Relaxed structures: TiTaNbC3

In TiTaNbC3, every Ti atom was replaced by V or Mo. Each began in the structure of TiTaNbC3, and the atoms and the lattice relaxed within its symmetry.

MoTaNbC3 (I4mm), unstable to distortion according to a learned potential, relaxed in r2SCAN:
{"group": "I4mm", "cell": {"a": 3.135, "c": 13.345}, "sites": [["C", "2a", 0, 0, 0.1668], ["C", "2a", 0, 0, 0.5021], ["C", "2a", 0, 0, 0.8313], ["Mo", "2a", 0, 0, 0.3366], ["Nb", "2a", 0, 0, 0.9942], ["Ta", "2a", 0, 0, 0.6689]]}
